Magnetic moments of Mn3P4O6F6 (I-43m)

The starting structure is that of Zn3Sb4O6F6 (I-43m), with Zn replaced by Mn, and Sb replaced by P.

VASP relaxed the atoms and the lattice in PBE+U, with PBE PAW potentials (O, F, P, Mn_pv), a 520 eV cutoff, Gaussian smearing of 0.05 eV, U = 3.9 eV on Mn d and 4×4×4 k-points along the computed cell's own vectors. r2SCAN was run once at that geometry, with no U, from the same starting spins. The spins are collinear and spin–orbit coupling is left out, so no moment has an orbital part. An atom's moment is the part within a sphere round it, so the atoms' moments needn't add up to the cell's. In a test, such moments on V to Ni lay typically 0.2 to 0.4 μB from measured ordered moments. In a test, a search of spin orders like the one below ended with antiparallel spins for three in four known antiferromagnets, and with parallel ones for seven in eight ferromagnets.

Computing times, on virtual CPUs of a shared Intel Xeon server
Method | k-points | Work | Runs | Total CPU time
PBE+U (VASP) | 4×4×4 | 1 cell of 19 atoms, relaxed | 5 | 56 min
r2SCAN (VASP) | 4×4×4 | 1 cell of 19 atoms, fixed geometry | 1 | 45 min
A total includes any relaxation, mostly from another method's geometry, and further runs for band edges, spin states, other properties or references, whose cells and meshes can differ.

The PBE+U formation energy is against the pure elements, each relaxed by the same method but with no U on Mn. It includes the fitted corrections of Wang et al. (2021) that the Materials Project uses: −0.687 eV for each O, −0.462 eV for each F and −1.668 eV for each Mn. In a test on known compounds, such values lay typically 0.05 eV per atom from measured enthalpies, and over 0.18 in one case of ten. It doesn't show whether the crystal is stable against other compounds.

The crystal is cubic (I-43m). Its 19-atom cell in extended XYZ format, in Å:
19
Lattice="-4.1665 4.1665 4.1665 4.1665 -4.1665 4.1665 4.1665 4.1665 -4.1665" pbc="T T T"
O 6.533 0 0
O 0 1.8 0
O 1.8 0 0
O 0 6.533 0
O 0 0 1.8
O 0 0 6.533
F 4.166 0 2.083
F 0 4.166 2.083
F 2.083 4.166 0
F 2.083 0 4.166
F 0 2.083 4.166
F 4.166 2.083 0
P -1.073 1.073 1.073
P 1.073 1.073 -1.073
P 1.073 -1.073 1.073
P 3.094 3.094 3.094
Mn 4.166 0 0
Mn 0 4.166 0
Mn 0 0 4.166

Spin moments in μB, in the same order of atoms:
PBE+U: 0.01 0.01 0.01 0.01 −0.01 −0.01 0.04 0.04 0.00 0.00 0.00 0.00 0.00 0.00 0.00 0.00 4.66 4.66 −4.65
r2SCAN: 0.01 0.01 0.01 0.01 −0.01 −0.01 0.06 0.06 0.00 0.00 0.00 0.00 0.00 0.00 0.00 0.00 4.60 4.60 −4.58

Net spin moment of the 19-atom cell: PBE+U gives 5.00 μB, r2SCAN gives 5.00 μB
Formation energy: PBE+U gives −2.357 eV/atom
Volume: PBE+U gives 15.23 Å³ per atom

In PBE+U the state given has antiparallel spins that don't cancel, and a gap at the computed k-points. Its spins started with sizes of 5 μB on Mn. The crystal was first relaxed from a start with parallel spins, and one other pattern of signs was then tried at that geometry. That lay 10 meV per atom of Mn below the first state, so it was relaxed in its turn and is the one given. The first had parallel spins, with a net moment of 15.00 μB for this cell. So small a difference leaves the true order open. The relaxation kept the symmetry of the atoms and their starting spins. Any distortions of under 0.02 Å were then averaged out.